Tetragonal Ni3AuIn2 from first principles

The starting structure is that of CuAuSn (I4/mmm), with Cu replaced by Ni and half of the Au replaced by Ni and Sn replaced by In in one ordered arrangement.

The geometry is from PBEsol (Quantum ESPRESSO, 50 Ry cutoff) under symmetry constraints. Values from the machine-learned potential MACE-MPA-0 follow a separate relaxation.

Computing times, on virtual CPUs of a shared server
Method | k-points | One run
PBEsol (Quantum ESPRESSO) | 10×10×10 | 2.5 min on 8 CPUs
r2SCAN (VASP) | 10×10×10 | not given
MACE-MPA-0 | n/a | under 1 s on 1 CPU
One run is the wall time to compute the 6-atom cell from scratch, at fixed geometry with those k-points, plus any analysis of its bands, orbitals and charges, which differs between methods.

The density of states is a broadened average over interpolated bands, and can be 20% or more from the value at the Fermi level itself. The properties listed below are for a state with no moment on Ni.

Property | PBEsol | MACE-MPA-0
Formation energy (eV/atom) | −0.049 | −0.037
Volume per atom (Å³) | 15.54 | 16.43
Bulk modulus (GPa) | n/a | 94
Density of states at E_F (states/eV per atom) | 0.66 | n/a

It has no band gap in PBEsol, and the states at the Fermi level are mainly Ni d.

At 0 K, MACE-MPA-0 finds a vibration that is very soft or unstable.

The crystal is tetragonal (I4mm). Its primitive cell in fractional coordinates:
a, b, c = 3.87, 3.87, 6.8 Å; α, β, γ = 106.53°, 106.53°, 90°
Ni 0.5078 0.0078 0.0157
Ni 0.0078 0.5078 0.0157
Ni 0.1247 0.1247 0.2494
In 0.3365 0.3365 0.673
In 0.6519 0.6519 0.3037
Au 0.8713 0.8713 0.7427